Relaxed structures: ScNi2Zn10

In ScNi2Zn10, one Ni atom in 4 was replaced by Co or Ag. All runs used one cell of 26 atoms, in which the atoms and the lattice relaxed.

ScNi2Zn10 (P-1), relaxed in r2SCAN:
{"group": "P-1", "cell": {"a": 4.961, "b": 6.53, "c": 6.566, "alpha": 81.8, "beta": 67.91, "gamma": 67.75}, "sites": [["Ni", "1c", 0, 0.5, 0], ["Ni", "1e", 0.5, 0.5, 0], ["Sc", "1a", 0, 0, 0], ["Zn", "1b", 0, 0, 0.5], ["Zn", "1f", 0.5, 0, 0.5], ["Zn", "2i", 0.0145, 0.6423, 0.3303], ["Zn", "2i", 0.2858, 0.2203, 0.2082], ["Zn", "2i", 0.3434, 0.6425, 0.6695], ["Zn", "2i", 0.4939, 0.2203, 0.7919]]}

ScNi2Zn10 (P-1), relaxed in PBEsol:
{"group": "P-1", "cell": {"a": 4.942, "b": 6.492, "c": 6.545, "alpha": 81.8, "beta": 67.92, "gamma": 67.74}, "sites": [["Ni", "1c", 0, 0.5, 0], ["Ni", "1e", 0.5, 0.5, 0], ["Sc", "1a", 0, 0, 0], ["Zn", "1b", 0, 0, 0.5], ["Zn", "1f", 0.5, 0, 0.5], ["Zn", "2i", 0.0141, 0.6429, 0.3304], ["Zn", "2i", 0.2862, 0.2195, 0.2081], ["Zn", "2i", 0.3432, 0.643, 0.6695], ["Zn", "2i", 0.4942, 0.2194, 0.7921]]}

Co substituting for Ni in ScNi2Zn10 (P-1), 1 in 4, relaxed in r2SCAN:
26
Lattice="2.4846 6.0319 -0.0033 -2.494 0.0005 6.08 7.4678 -6.0376 -0.0063" pbc="T T T"
Ni 3.734 -3.019 -0.003
Sc 0 0 0
Sc 4.976 -0.003 -0.005
Co 1.242 3.016 -0.002
Ni 3.729 3.006 0.005
Zn 2.485 -1.336 1.268
Zn 7.472 -1.335 1.255
Zn 2.475 1.325 1.264
Zn 7.469 1.333 1.257
Zn 7.479 -3.883 1.983
Zn 4.976 -2.159 1.992
Zn 4.984 2.155 2.003
Zn 2.472 3.875 1.999
Zn -1.247 0 3.04
Zn 1.239 -0.006 3.05
Zn 3.729 -0.003 3.035
Zn 6.219 0.001 3.02
Zn 4.986 -3.88 4.071
Zn 2.474 -2.16 4.067
Zn 2.482 2.154 4.078
Zn -0.02 3.878 4.088
Zn -0.01 -1.338 4.813
Zn 4.983 -1.33 4.806
Zn -0.014 1.329 4.816
Zn 4.974 1.331 4.802
Ni 3.729 -3.011 6.066

Co substituting for Ni in ScNi2Zn10 (P-1), 1 in 4, relaxed in PBEsol:
26
Lattice="2.4753 5.9996 -0.003 -2.4823 -0.0002 6.062 7.4304 -6.0013 -0.0066" pbc="T T T"
Ni 3.715 -3.001 -0.003
Sc 0 0 0
Sc 4.953 -0.001 -0.005
Co 1.238 3 -0.002
Ni 3.71 2.993 0.004
Zn 2.473 -1.323 1.263
Zn 7.436 -1.319 1.251
Zn 2.465 1.314 1.259
Zn 7.435 1.324 1.253
Zn 7.443 -3.862 1.979
Zn 4.952 -2.141 1.987
Zn 4.96 2.141 1.998
Zn 2.462 3.858 1.996
Zn -1.241 0 3.031
Zn 1.234 -0.005 3.041
Zn 3.712 -0.001 3.026
Zn 6.189 0.004 3.012
Zn 4.961 -3.86 4.057
Zn 2.463 -2.143 4.055
Zn 2.471 2.139 4.065
Zn -0.019 3.86 4.073
Zn -0.011 -1.326 4.799
Zn 4.958 -1.316 4.793
Zn -0.013 1.317 4.802
Zn 4.951 1.321 4.79
Ni 3.713 -2.995 6.048

Co substituting for Ni in ScNi2Zn10 (P-1), 1 in 4, relaxed in HSE06:
26
Lattice="2.5268 6.1284 -0.003 -2.5363 0.0008 6.1354 7.5845 -6.1301 -0.0108" pbc="T T T"
Ni 3.792 -3.065 -0.005
Sc 0 0 0
Sc 5.056 -0.001 -0.007
Ni 3.798 3.047 0.002
Co 1.263 3.064 -0.002
Zn 7.595 -1.358 1.249
Zn 2.52 -1.359 1.267
Zn 2.51 1.349 1.259
Zn 7.591 1.359 1.25
Zn 7.601 -3.944 1.954
Zn 5.053 -2.188 1.976
Zn 5.065 2.189 1.986
Zn 2.514 3.939 1.97
Zn 6.318 0.008 3.039
Zn -1.268 0 3.068
Zn 1.257 -0.009 3.082
Zn 3.787 0 3.061
Zn 2.51 -2.19 4.136
Zn 2.522 2.188 4.146
Zn 5.061 -3.94 4.152
Zn -0.026 3.943 4.168
Zn -0.016 -1.36 4.871
Zn 5.065 -1.35 4.863
Zn -0.02 1.357 4.873
Zn 5.055 1.358 4.854
Ni 3.777 -3.048 6.12

Co substituting for Ni in ScNi2Zn10 (P-1), 1 in 4, relaxed in HSE03:
26
Lattice="2.5291 6.1313 -0.0032 -2.5383 0.0005 6.145 7.5904 -6.1325 -0.0104" pbc="T T T"
Ni 3.795 -3.066 -0.005
Sc 0 0 0
Sc 5.06 -0.001 -0.007
Co 1.265 3.066 -0.002
Ni 3.8 3.05 0.002
Zn 2.522 -1.361 1.27
Zn 7.601 -1.359 1.251
Zn 2.512 1.351 1.261
Zn 7.597 1.361 1.253
Zn 7.607 -3.945 1.96
Zn 5.058 -2.19 1.98
Zn 5.068 2.19 1.989
Zn 2.515 3.941 1.975
Zn 6.323 0.008 3.045
Zn -1.269 0 3.073
Zn 1.258 -0.009 3.087
Zn 3.791 0 3.066
Zn 2.513 -2.191 4.142
Zn 5.066 -3.941 4.156
Zn 2.523 2.189 4.152
Zn -0.026 3.944 4.172
Zn -0.016 -1.362 4.878
Zn 5.069 -1.351 4.871
Zn -0.019 1.358 4.88
Zn 5.059 1.36 4.862
Ni 3.781 -3.051 6.13

Ag substituting for Ni in ScNi2Zn10 (P-1), 1 in 4, relaxed in r2SCAN:
26
Lattice="2.5139 6.0854 -0.0014 -2.5259 0.0036 6.101 7.5714 -6.0979 -0.0061" pbc="T T T"
Ni 3.786 -3.049 -0.003
Ni 6.233 -3.031 0.017
Sc 0 0 0
Sc 5.043 -0.006 -0.004
Ag 1.257 3.043 -0.001
Zn 2.55 -1.334 1.243
Zn 7.46 -1.317 1.312
Zn 2.637 1.308 1.275
Zn 7.517 1.32 1.282
Zn 4.998 -2.176 2.036
Zn 5.072 2.169 2.021
Zn 7.398 -3.926 2.089
Zn 2.692 3.914 2.076
Zn 1.264 0.031 2.975
Zn 3.78 -0.004 3.047
Zn -1.263 0.002 3.051
Zn 6.295 -0.04 3.119
Zn 4.868 -3.923 4.018
Zn 0.161 3.917 4.004
Zn 2.487 -2.178 4.073
Zn 2.562 2.167 4.058
Zn 0.042 -1.329 4.812
Zn 4.923 -1.317 4.819
Zn 0.099 1.308 4.782
Zn 5.01 1.325 4.851
Ni 1.327 3.022 6.077

Ag substituting for Ni in ScNi2Zn10 (P-1), 1 in 4, relaxed in PBEsol:
26
Lattice="2.498 6.0505 -0.0018 -2.512 0.0041 6.0844 7.5296 -6.0655 -0.0066" pbc="T T T"
Ni 3.765 -3.033 -0.003
Ni 6.202 -3.015 0.013
Sc 0 0 0
Sc 5.014 -0.007 -0.004
Ag 1.249 3.025 -0.001
Zn 2.532 -1.327 1.242
Zn 7.422 -1.304 1.303
Zn 2.615 1.293 1.27
Zn 7.48 1.309 1.274
Zn 4.977 -2.16 2.026
Zn 5.042 2.152 2.014
Zn 7.378 -3.911 2.079
Zn 2.652 3.893 2.07
Zn -1.256 0.002 3.042
Zn 1.255 0.024 2.972
Zn 3.758 -0.005 3.038
Zn 6.26 -0.035 3.105
Zn 4.863 -3.903 4.006
Zn 2.538 2.149 4.05
Zn 0.137 3.9 3.998
Zn 2.474 -2.163 4.062
Zn 0.036 -1.32 4.802
Zn 4.901 -1.304 4.806
Zn 0.093 1.293 4.773
Zn 4.983 1.316 4.834
Ni 1.314 3.004 6.063

Ag substituting for Ni in ScNi2Zn10 (P-1), 1 in 4, relaxed in HSE06:
26
Lattice="2.5379 6.1832 -0.0024 -2.5542 0.0043 6.1795 7.6551 -6.2006 -0.0073" pbc="T T T"
Ni 3.828 -3.1 -0.004
Ni 6.312 -3.085 0.011
Sc 0 0 0
Sc 5.097 -0.009 -0.005
Ag 1.269 3.092 -0.001
Zn 2.574 -1.364 1.248
Zn 7.543 -1.336 1.307
Zn 2.656 1.327 1.284
Zn 7.604 1.348 1.282
Zn 5.061 -2.212 2.025
Zn 5.122 2.202 2.011
Zn 7.506 -4.001 2.09
Zn 2.695 3.981 2.081
Zn 1.277 0.02 3.023
Zn -1.277 0.002 3.09
Zn 3.819 -0.006 3.085
Zn 6.361 -0.033 3.146
Zn 4.944 -3.994 4.089
Zn 2.577 2.199 4.144
Zn 0.133 3.988 4.08
Zn 2.517 -2.215 4.159
Zn 0.035 -1.361 4.888
Zn 4.982 -1.34 4.885
Zn 0.096 1.323 4.862
Zn 5.065 1.351 4.922
Ni 1.327 3.072 6.159

Ag substituting for Ni in ScNi2Zn10 (P-1), 1 in 4, relaxed in HSE03:
26
Lattice="2.5413 6.1856 -0.0026 -2.5583 0.0045 6.1884 7.6666 -6.2035 -0.0077" pbc="T T T"
Ni 3.833 -3.102 -0.004
Ni 6.321 -3.086 0.01
Sc 0 0 0
Sc 5.104 -0.009 -0.005
Ag 1.271 3.093 -0.001
Zn 2.578 -1.366 1.25
Zn 7.554 -1.338 1.31
Zn 2.661 1.327 1.285
Zn 7.615 1.348 1.283
Zn 5.069 -2.214 2.027
Zn 5.13 2.203 2.013
Zn 7.516 -4.002 2.092
Zn 2.699 3.981 2.085
Zn 1.279 0.02 3.027
Zn -1.279 0.002 3.094
Zn 3.825 -0.007 3.089
Zn 6.371 -0.034 3.151
Zn 4.951 -3.994 4.093
Zn 0.134 3.989 4.086
Zn 2.52 -2.216 4.165
Zn 2.581 2.2 4.151
Zn 0.034 -1.362 4.895
Zn 4.989 -1.341 4.893
Zn 0.096 1.324 4.868
Zn 5.072 1.352 4.928
Ni 1.329 3.073 6.168
